AuGaSeTe (Cc)

AuGaSeTe was modelled from CuGaSeTe (Cc; itself made from CuGaSe2 by substitution) by replacing Cu by Au.

We optimised the atoms and lattice with plane-wave PBEsol in VASP, keeping the symmetry. We then ran the hybrid HSE06 (VASP) on the result.

Computing times, on virtual CPUs of a shared server
Method | k-points | One run
PBEsol (VASP) | 5×5×5 | 3.6 min on 1 CPU
HSE06 (VASP) | 3×3×3 | 8.9 min on 4 CPUs
One run is the wall time to compute the 8-atom cell from scratch, at fixed geometry with those k-points, plus any analysis of its bands, orbitals and charges, which differs between methods.

The HSE06 k-mesh misses a band edge, which was reached by a step of 0.16 eV along the PBEsol bands. Spin-orbit coupling is left out of the properties listed below, though the crystal holds Te. A review of the runs doubts the band gap from HSE06 (VASP), as the step to a band edge, which was taken from another method's bands, may not hold here.

The crystal is monoclinic (Cc). Its primitive cell in POSCAR format:
AuGaSeTe
1.0
4.2703 -4.2544 0.0403
4.2703 4.2544 0.0403
-4.2135 0 5.8407
Au Ga Se Te
2 2 2 2
Direct
0.9741 0.7389 0.4955
0.7389 0.9741 0.9955
0.5015 0.2792 0.5016
0.2792 0.5015 0.0016
0.3666 0.6148 0.7433
0.6148 0.3666 0.2433
0.148 0.877 0.2596
0.877 0.148 0.7596

Ga has 2 Se at 2.46 and 2 Te at 2.64 to 2.65 Å.

Band gap (eV): HSE06 gives 0.10
Formation energy (eV/atom): PBEsol gives −0.229
Volume per atom (Å³): PBEsol gives 26.71

The machine-learned potential MACE-MPA-0 has no result, as it relaxes the crystal to another structure.